Relaxed structures: CrMoN2

Biaxial strain was applied to CrMoN2 in the (001) plane. Positive strain is tensile. Indices refer to the conventional cell of the ordered crystal (Pmm2). On the hexagonal axes of the simpler crystal in which Mo and Cr aren't told apart, (001) is of the type {10-10}. The atoms and the rest of the lattice relaxed, so that the only stress is the imposed one.

CrMoN2 (Pmm2), -0.5% biaxial strain in the (001) plane, relaxed in PBEsol (Quantum ESPRESSO):
{"group": "Pmm2", "cell": {"a": 2.692, "b": 2.751, "c": 4.774}, "sites": [["Cr", "1c", 0.5, 0, 0.9959], ["Mo", "1d", 0.5, 0.5, 0.5039], ["N", "1a", 0, 0, 0.3221], ["N", "1b", 0, 0.5, 0.8448]]}

CrMoN2 (Pmm2), -1% biaxial strain in the (001) plane, relaxed in PBEsol (Quantum ESPRESSO):
{"group": "Pmm2", "cell": {"a": 2.678, "b": 2.737, "c": 4.789}, "sites": [["Cr", "1c", 0.5, 0, 0.9958], ["Mo", "1d", 0.5, 0.5, 0.5042], ["N", "1a", 0, 0, 0.3215], ["N", "1b", 0, 0.5, 0.8451]]}

CrMoN2 (Pmm2), -1.5% biaxial strain in the (001) plane, relaxed in PBEsol (Quantum ESPRESSO):
{"group": "Pmm2", "cell": {"a": 2.665, "b": 2.723, "c": 4.804}, "sites": [["Cr", "1c", 0.5, 0, 0.9959], ["Mo", "1d", 0.5, 0.5, 0.5044], ["N", "1a", 0, 0, 0.3209], ["N", "1b", 0, 0.5, 0.8454]]}

CrMoN2 (Pmm2), -1.5% biaxial strain in the (001) plane, other dimensions held, relaxed in PBEsol (Quantum ESPRESSO):
{"group": "Pmm2", "cell": {"a": 2.665, "b": 2.723, "c": 4.759}, "sites": [["Cr", "1c", 0.5, 0, 0.996], ["Mo", "1d", 0.5, 0.5, 0.5041], ["N", "1a", 0, 0, 0.3209], ["N", "1b", 0, 0.5, 0.8456]]}
